Crystal record: Pb2InTaO6 (P4/mmm)

The starting structure is that of PbTiO3 (Pm-3m), with Ti replaced by equal parts of In and Ta in one ordered arrangement.

Method
The geometry is from PBE (our DFT code, 420 eV cutoff) under symmetry constraints. Single-point runs followed with the hybrid HSE06@PBE (GPAW). Values from the machine-learned potential MACE-MPA-0 and r2SCAN+rVV10 (our DFT code) follow a separate relaxation.

Computing times, on virtual CPUs of a shared Intel Xeon (Granite Rapids) server
Method | k-points | One run
PBE (our DFT code) | 7×7×3 | 10 s on 1 CPU
r2SCAN+rVV10 (our DFT code) | 7×7×3 | 39 s on 1 CPU
HSE06@PBE (GPAW) | 4×4×2 | not given
MACE-MPA-0 | n/a | under 1 s on 1 CPU
One run is the wall time to compute the 10-atom cell from scratch, at fixed geometry with those k-points, plus any analysis of its bands, orbitals and charges, which differs between methods.

A machine-learned potential finds that this structure, once disturbed, distorts and gains at least 61 meV per atom. Spin-orbit coupling is left out of the properties listed below, though the crystal holds Pb.

Properties
Method | Band gap (eV) | Formation energy (eV/atom) | Volume per atom (Å³) | Highest TO phonon at Γ (cm⁻¹)
PBE | 1.67 | −1.763 | 14.23 | 733
HSE06@PBE | 3.05 | n/a | n/a | n/a
MACE-MPA-0 | n/a | −1.948 | 14.31 | 738
r2SCAN+rVV10 | 1.88 | −2.057 | 13.70 | 783

In PBE the gap is indirect; the valence edge is mainly O p; the conduction edge is mainly Ta d.

Stability
At 0 K, PBE finds it unstable, with imaginary vibration at the zone centre (down to 179i cm⁻¹).

Structure
The crystal is tetragonal (P4/mmm). Its primitive cell in POSCAR format:
Pb2InTaO6
1.0
4.1216 0 0
0 4.1216 0
0 0 8.375
O In Ta Pb
6 1 1 2
Direct
0 0.5 0
0.5 0 0
0.5 0.5 0.7339
0 0.5 0.5
0.5 0 0.5
0.5 0.5 0.2661
0.5 0.5 0
0.5 0.5 0.5
0 0 0.7777
0 0 0.2223

Ta has 6 O at 1.96 to 2.06 Å; In has 6 O at 2.06 to 2.23 Å.